Cu3In2ScO6 (P-3m1)

Cu3In2ScO6 was modelled from Cu3In2AlO6 (P-3m1; itself made from CuInO2 by substitution) by replacing Al by Sc.

VASP relaxed the cell in PBEsol, with PBE PAW potentials (O, Sc_sv, Cu, In_d), a 520 eV cutoff, Gaussian smearing of 0.02 eV. That geometry also served for the hybrid HSEsol (VASP). A copy was also relaxed with local-orbital PBEsol+U (SIESTA; U = 4.5 eV on Cu 3d) and the machine-learned potential MACE-MPA-0.

Computing times, on virtual CPUs of a shared server
Method | k-points | One run
PBEsol (VASP) | 10×10×2 | not given
PBEsol+U (SIESTA) | 10×10×2 | 78 s on 4 CPUs
r2SCAN (GPAW) | 10×10×2 | not given
HSEsol (VASP) | 6×6×1 | not given
MACE-MPA-0 | n/a | under 1 s on 1 CPU
One run is the wall time to compute the 12-atom cell from scratch, at fixed geometry with those k-points, plus any analysis of its bands, orbitals and charges, which differs between methods.

The crystal is trigonal (P-3m1). Its primitive cell in fractional coordinates:
a, b, c = 3.273, 3.273, 17.218 Å; α, β, γ = 90°, 90°, 120°
O 0 0 0.1061
O 0 0 0.8939
O 0.6667 0.3333 0.7685
O 0.6667 0.3333 0.5571
O 0.3333 0.6667 0.4429
O 0.3333 0.6667 0.2315
Sc 0 0 0.5
Cu 0 0 0
Cu 0.6667 0.3333 0.6623
Cu 0.3333 0.6667 0.3377
In 0.6667 0.3333 0.1687
In 0.3333 0.6667 0.8313

Sc has 6 O at 2.13 Å; In has 6 O at 2.18 Å.

Property | PBEsol | HSEsol | PBEsol+U | MACE-MPA-0
Band gap (eV) | 0.52 | 1.84 | 0.57 | n/a
Formation energy (eV/atom) | −1.602 | n/a | n/a | −1.689
Volume per atom (Å³) | 13.32 | n/a | 13.47 | 13.94
Bulk modulus (GPa) | 139 | n/a | 133 | 117
Harmonic-mean electron mass (m_e) | 0.503 | n/a | 0.442 | n/a
Harmonic-mean hole mass (m_e) | n/a | n/a | 5.31 | n/a

In PBEsol the gap is indirect; the valence edge is mainly Cu d; the conduction edge is mainly Cu d, In s and O s.

At 0 K, PBEsol finds no imaginary vibration at the zone centre.